Relaxed structures: CoNiCuAl3

In CoNiCuAl3, one Ni atom in 4 was replaced by Fe, Ge or Pt. All runs used one cell of 24 atoms, in which the atoms and the lattice relaxed.

CoNiCuAl3 (C2), relaxed in PBEsol (VASP):
{"group": "C2", "cell": {"a": 4.091, "b": 12.322, "c": 2.841, "beta": 90.02}, "sites": [["Al", "2b", 0, 0.162, 0.5], ["Al", "2b", 0, 0.5061, 0.5], ["Al", "2b", 0, 0.8318, 0.5], ["Co", "2a", 0, 0.6686, 0], ["Cu", "2a", 0, 0.3329, 0], ["Ni", "2a", 0, 0.9985, 0]]}

Fe substituting for Ni in CoNiCuAl3 (C2), 1 in 4, spin-polarized, relaxed in PBEsol (VASP):
24
Lattice="-5.6869 4.0839 0 -5.6885 -4.0862 0 2.8434 -2.0419 6.1485" pbc="T T T"
Ni -8.527 -0.011 0.026
Ni -5.688 -0.001 0.009
Ni -2.848 0.009 0.026
Fe 0 0 0.051
Cu -5.691 -2.062 2.044
Cu -5.684 2.06 2.044
Al -4.268 -4.084 2.062
Cu -2.844 -2.043 2.072
Al -7.11 0.001 2.062
Al -4.266 -0.003 2.062
Al -1.42 -0.002 2.062
Cu -2.843 2.042 2.06
Co -5.688 -0.001 4.04
Co -2.854 -4.093 4.072
Co -2.835 0.007 4.072
Co 0 0 4.078
Al -7.119 -2.041 4.176
Al -4.267 -2.04 4.157
Al -1.421 -2.046 4.157
Al -4.257 2.038 4.176
Al -4.258 -4.101 6.072
Al -1.422 -4.101 6.067
Al -4.266 0.014 6.067
Al -1.431 0.015 6.072

Ge substituting for Ni in CoNiCuAl3 (C2), 1 in 4, relaxed in PBEsol (VASP):
24
Lattice="-5.8188 4.1008 0 -5.8211 -4.1038 0 2.9094 -2.0504 6.1625" pbc="T T T"
Ni -8.825 -0.014 0.01
Ni -5.82 -0.002 0.048
Ni -2.815 0.01 0.01
Cu -2.911 -2.052 2.046
Cu -5.761 -2.009 2.038
Cu -5.879 2.006 2.038
Cu -2.909 2.05 2.037
Al -7.294 -0.013 2.093
Al -4.346 0.01 2.093
Al -4.326 -4.106 2.152
Al -1.495 0.002 2.152
Al -7.18 -2.048 4.044
Al -4.46 2.045 4.044
Co -5.82 -0.002 4.096
Co 0 0 4.079
Co -2.894 -4.149 4.158
Al -1.477 -2.057 4.167
Al -4.344 -2.047 4.167
Co -2.927 0.045 4.158
Al -4.421 -3.994 6.094
Al -1.388 -3.991 6.096
Al -4.434 -0.112 6.096
Al -1.4 -0.109 6.094
Ge -2.909 2.05 6.1

Pt substituting for Ni in CoNiCuAl3 (C2), 1 in 4, relaxed in PBEsol (VASP):
24
Lattice="-5.7184 4.1155 0 -5.7197 -4.1173 0 2.8592 -2.0578 6.2022" pbc="T T T"
Ni -8.614 -0.006 0.02
Ni -5.719 -0.001 0.011
Ni -2.824 0.004 0.02
Pt 0 0 0.031
Cu -5.699 -2.052 2.05
Cu -5.739 2.051 2.05
Cu -2.86 -2.059 2.067
Al -7.151 -0.005 2.086
Al -4.287 0.003 2.086
Cu -2.859 2.058 2.067
Al -4.261 -4.12 2.155
Al -1.458 0.002 2.155
Co -2.852 -4.115 4.131
Al -7.109 -2.056 4.137
Co -5.719 -0.001 4.108
Co -2.867 -0.003 4.131
Co 0 0 4.123
Al -4.329 2.054 4.137
Al -4.289 -2.057 4.188
Al -1.431 -2.061 4.188
Al -4.32 -4.056 6.124
Al -1.392 -4.056 6.118
Al -4.328 -0.061 6.118
Al -1.4 -0.061 6.124
